Relaxed structures: Ca4Bi2O

A uniaxial stress strained Ca4Bi2O along [100]. Positive strain is tensile. The atoms and the rest of the lattice relaxed, so that the only stress is the imposed one.

Ca4Bi2O (I4/mmm), relaxed in HSE06 (VASP):
{"group": "I4/mmm", "cell": {"a": 4.744, "c": 16.555}, "sites": [["Bi", "4e", 0, 0, 0.3595], ["Ca", "4c", 0, 0.5, 0], ["Ca", "4e", 0, 0, 0.1634], ["O", "2a", 0, 0, 0]]}

Ca4Bi2O (I4/mmm), relaxed in WC (SIESTA):
{"group": "I4/mmm", "cell": {"a": 4.71, "c": 16.339}, "sites": [["Bi", "4e", 0, 0, 0.3587], ["Ca", "4c", 0, 0.5, 0], ["Ca", "4e", 0, 0, 0.1616], ["O", "2a", 0, 0, 0]]}

Ca4Bi2O (I4/mmm), +0.5% uniaxial strain along [100], relaxed in HSE06 (VASP):
{"group": "Immm", "cell": {"a": 4.74, "b": 4.768, "c": 16.534}, "sites": [["Bi", "4i", 0, 0, 0.3595], ["Ca", "2b", 0, 0.5, 0.5], ["Ca", "2d", 0, 0.5, 0], ["Ca", "4i", 0, 0, 0.1632], ["O", "2a", 0, 0, 0]]}

Ca4Bi2O (I4/mmm), +0.5% uniaxial strain along [100], relaxed in PBEsol (VASP):
{"group": "Immm", "cell": {"a": 4.694, "b": 4.722, "c": 16.343}, "sites": [["Bi", "4i", 0, 0, 0.3591], ["Ca", "2b", 0, 0.5, 0.5], ["Ca", "2d", 0, 0.5, 0], ["Ca", "4i", 0, 0, 0.1626], ["O", "2a", 0, 0, 0]]}

Ca4Bi2O (I4/mmm), +0.5% uniaxial strain along [100], relaxed in r2SCAN (VASP):
{"group": "Immm", "cell": {"a": 4.739, "b": 4.768, "c": 16.5}, "sites": [["Bi", "4i", 0, 0, 0.3596], ["Ca", "2b", 0, 0.5, 0.5], ["Ca", "2d", 0, 0.5, 0], ["Ca", "4i", 0, 0, 0.1631], ["O", "2a", 0, 0, 0]]}

Ca4Bi2O (I4/mmm), +0.5% uniaxial strain along [100], relaxed in WC (SIESTA):
{"group": "Immm", "cell": {"a": 4.705, "b": 4.733, "c": 16.32}, "sites": [["Bi", "4i", 0, 0, 0.3587], ["Ca", "2b", 0, 0.5, 0.5], ["Ca", "2d", 0, 0.5, 0], ["Ca", "4i", 0, 0, 0.1615], ["O", "2a", 0, 0, 0]]}

Ca4Bi2O (I4/mmm), +1% uniaxial strain along [100], relaxed in HSE06 (VASP):
{"group": "Immm", "cell": {"a": 4.736, "b": 4.792, "c": 16.514}, "sites": [["Bi", "4i", 0, 0, 0.3595], ["Ca", "2b", 0, 0.5, 0.5], ["Ca", "2d", 0, 0.5, 0], ["Ca", "4i", 0, 0, 0.1631], ["O", "2a", 0, 0, 0]]}

Ca4Bi2O (I4/mmm), +1% uniaxial strain along [100], relaxed in PBEsol (VASP):
{"group": "Immm", "cell": {"a": 4.69, "b": 4.746, "c": 16.323}, "sites": [["Bi", "4i", 0, 0, 0.3591], ["Ca", "2b", 0, 0.5, 0.5], ["Ca", "2d", 0, 0.5, 0], ["Ca", "4i", 0, 0, 0.1624], ["O", "2a", 0, 0, 0]]}

Ca4Bi2O (I4/mmm), +1% uniaxial strain along [100], relaxed in r2SCAN (VASP):
{"group": "Immm", "cell": {"a": 4.736, "b": 4.791, "c": 16.48}, "sites": [["Bi", "4i", 0, 0, 0.3596], ["Ca", "2b", 0, 0.5, 0.5], ["Ca", "2d", 0, 0.5, 0], ["Ca", "4i", 0, 0, 0.1629], ["O", "2a", 0, 0, 0]]}

Ca4Bi2O (I4/mmm), +1% uniaxial strain along [100], relaxed in WC (SIESTA):
{"group": "Immm", "cell": {"a": 4.7, "b": 4.757, "c": 16.303}, "sites": [["Bi", "4i", 0, 0, 0.3587], ["Ca", "2b", 0, 0.5, 0.5], ["Ca", "2d", 0, 0.5, 0], ["Ca", "4i", 0, 0, 0.1613], ["O", "2a", 0, 0, 0]]}

Ca4Bi2O (I4/mmm), +1.5% uniaxial strain along [100], relaxed in HSE06 (VASP):
{"group": "Immm", "cell": {"a": 4.731, "b": 4.815, "c": 16.486}, "sites": [["Bi", "4i", 0, 0, 0.3595], ["Ca", "2b", 0, 0.5, 0.5], ["Ca", "2d", 0, 0.5, 0], ["Ca", "4i", 0, 0, 0.1629], ["O", "2a", 0, 0, 0]]}

Ca4Bi2O (I4/mmm), +1.5% uniaxial strain along [100], relaxed in PBEsol (VASP):
{"group": "Immm", "cell": {"a": 4.686, "b": 4.769, "c": 16.303}, "sites": [["Bi", "4i", 0, 0, 0.3591], ["Ca", "2b", 0, 0.5, 0.5], ["Ca", "2d", 0, 0.5, 0], ["Ca", "4i", 0, 0, 0.1622], ["O", "2a", 0, 0, 0]]}

Ca4Bi2O (I4/mmm), +1.5% uniaxial strain along [100], relaxed in r2SCAN (VASP):
{"group": "Immm", "cell": {"a": 4.732, "b": 4.815, "c": 16.459}, "sites": [["Bi", "4i", 0, 0, 0.3596], ["Ca", "2b", 0, 0.5, 0.5], ["Ca", "2d", 0, 0.5, 0], ["Ca", "4i", 0, 0, 0.1627], ["O", "2a", 0, 0, 0]]}

Ca4Bi2O (I4/mmm), +1.5% uniaxial strain along [100], relaxed in WC (SIESTA):
{"group": "Immm", "cell": {"a": 4.696, "b": 4.78, "c": 16.286}, "sites": [["Bi", "4i", 0, 0, 0.3587], ["Ca", "2b", 0, 0.5, 0.5], ["Ca", "2d", 0, 0.5, 0], ["Ca", "4i", 0, 0, 0.1612], ["O", "2a", 0, 0, 0]]}

Ca4Bi2O (I4/mmm), +1.5% uniaxial strain along [100], other dimensions held, relaxed in HSE06 (VASP):
{"group": "Immm", "cell": {"a": 4.744, "b": 4.815, "c": 16.556}, "sites": [["Bi", "4i", 0, 0, 0.3596], ["Ca", "2b", 0, 0.5, 0.5], ["Ca", "2d", 0, 0.5, 0], ["Ca", "4i", 0, 0, 0.1629], ["O", "2a", 0, 0, 0]]}

Ca4Bi2O (I4/mmm), +1.5% uniaxial strain along [100], other dimensions held, relaxed in PBEsol (VASP):
{"group": "Immm", "cell": {"a": 4.699, "b": 4.769, "c": 16.363}, "sites": [["Bi", "4i", 0, 0, 0.3592], ["Ca", "2b", 0, 0.5, 0.5], ["Ca", "2d", 0, 0.5, 0], ["Ca", "4i", 0, 0, 0.1622], ["O", "2a", 0, 0, 0]]}

Ca4Bi2O (I4/mmm), +1.5% uniaxial strain along [100], other dimensions held, relaxed in r2SCAN (VASP):
{"group": "Immm", "cell": {"a": 4.744, "b": 4.815, "c": 16.522}, "sites": [["Bi", "4i", 0, 0, 0.3597], ["Ca", "2b", 0, 0.5, 0.5], ["Ca", "2d", 0, 0.5, 0], ["Ca", "4i", 0, 0, 0.1628], ["O", "2a", 0, 0, 0]]}

Ca4Bi2O (I4/mmm), +1.5% uniaxial strain along [100], other dimensions held, relaxed in WC (SIESTA):
{"group": "Immm", "cell": {"a": 4.71, "b": 4.78, "c": 16.339}, "sites": [["Bi", "4i", 0, 0, 0.3588], ["Ca", "2b", 0, 0.5, 0.5], ["Ca", "2d", 0, 0.5, 0], ["Ca", "4i", 0, 0, 0.1612], ["O", "2a", 0, 0, 0]]}
